Relaxed structures: CrN

In CrN, one N atom in 16 was replaced by B or C. All runs used one cell of 32 atoms, in which the atoms and the lattice relaxed.

B substituting for N in CrN (I4/mmm), 1 in 16, spin-polarized, relaxed in PBEsol (Quantum ESPRESSO):
{"group": "I4/mmm", "cell": {"a": 8.145, "c": 8.143}, "sites": [["B", "2b", 0, 0, 0.5], ["Cr", "4d", 0, 0.5, 0.25], ["Cr", "4e", 0, 0, 0.2398], ["Cr", "8f", 0.25, 0.25, 0.25], ["Cr", "8i", 0, 0.2555, 0], ["Cr", "8j", 0, 0.2427, 0.5], ["N", "2a", 0, 0, 0], ["N", "4c", 0, 0.5, 0], ["N", "8h", 0.2496, 0.2496, 0], ["N", "16n", 0, 0.2501, 0.2507]]}
